Relaxed structures: Ga13C2

One point defect at a time was put into Ga13C2: C vacancy; Ga vacancy (next to 6 Ga); H interstitial. The perfect cell has 30 atoms. Its lattice was held, and the atoms relaxed.

A neutral C vacancy in Ga13C2 (R-3m), 30-atom cell, relaxed in PBEsol (GPAW):
{"group": "R3m", "cell": {"a": 7.603, "c": 35.709}, "sites": [["C", "3a", 0, 0, 0.1969], ["C", "3a", 0, 0, 0.3051], ["C", "3a", 0, 0, 0.7993], ["Ga", "3a", 0, 0, 0.2509], ["Ga", "3a", 0, 0, 0.7425], ["Ga", "9b", 0.0434, 0.5217, 0.8461], ["Ga", "9b", 0.0811, 0.5406, 0.3472], ["Ga", "9b", 0.1, 0.55, 0.7225], ["Ga", "9b", 0.1005, 0.5503, 0.2217], ["Ga", "9b", 0.1875, 0.375, 0.9889], ["Ga", "9b", 0.1911, 0.3823, 0.4861], ["Ga", "9b", 0.2168, 0.4337, 0.6122], ["Ga", "9b", 0.2185, 0.437, 0.1119]]}

A neutral Ga vacancy (next to 6 Ga) in Ga13C2 (R-3m), 30-atom cell, relaxed in PBEsol (GPAW):
29
Lattice="-3.8016 6.5846 0 3.8016 6.5846 0 0 -4.3897 -11.9031" pbc="T T T"
Ga -0.262 -1.795 -11.377
Ga 1.423 1.124 -11.377
Ga -1.985 1.146 -11.2
C -0.276 0.16 -10.827
Ga -2.936 3.213 -9.674
Ga -0.449 7.521 -9.674
Ga 0.091 -0.053 -8.935
Ga 1.849 3.322 -8.315
Ga -1.051 3.493 -8.084
Ga 0.251 5.749 -8.084
C 0.205 -0.119 -7.007
Ga 0.2 1.828 -6.496
Ga -1.929 5.503 -6.452
Ga 2.319 5.497 -6.496
Ga 2.337 3.04 -5.625
Ga -1.974 3.069 -5.512
Ga 0.157 6.76 -5.512
C 0.171 8.681 -4.902
Ga 0.181 2.804 -4.027
Ga 1.464 5.026 -4.027
Ga -1.185 5.074 -3.903
Ga -0.001 8.78 -2.959
Ga -0.157 1.569 -1.983
Ga -2.582 5.88 -1.996
Ga 2.364 5.936 -1.983
C -0.166 8.875 -1.014
Ga -1.852 7.929 -0.419
Ga 1.492 7.918 -0.352
Ga -0.189 10.809 -0.419

A neutral H interstitial in Ga13C2 (R-3m), 30-atom cell, relaxed in PBEsol (GPAW):
31
Lattice="-3.8016 6.5846 0 3.8016 6.5846 0 0 -4.3897 -11.9031" pbc="T T T"
Ga 1.625 0.939 -11.579
Ga -0.072 -1.929 -11.461
Ga -1.706 0.907 -11.464
C -0.014 -0.006 -10.89
Ga 2.38 2.94 -10.048
Ga -0.065 7.178 -10.046
Ga -2.621 2.877 -9.809
Ga 0.083 0.05 -8.963
Ga -1.236 3.672 -7.98
Ga 1.389 3.652 -7.966
Ga 0.059 5.957 -7.968
C 0.089 0.049 -7.031
Ga 2.223 5.672 -6.462
Ga 0.113 1.957 -6.413
Ga -2.047 5.699 -6.415
Ga -2.087 3.184 -5.625
Ga 2.248 3.233 -5.509
Ga 0.122 6.909 -5.512
C 0.068 8.812 -4.837
Ga 0.081 2.907 -3.992
Ga -1.241 5.198 -3.993
Ga 1.387 5.19 -4.031
H 0.528 9.067 -3.85
Ga -1.138 8.146 -2.952
Ga 2.55 5.862 -2.066
Ga 0.024 1.558 -1.956
Ga -2.438 5.834 -1.96
C -0.148 8.7 -1.246
Ga 1.537 7.816 -0.631
Ga -0.061 10.6 -0.629
Ga -1.633 7.84 -0.171
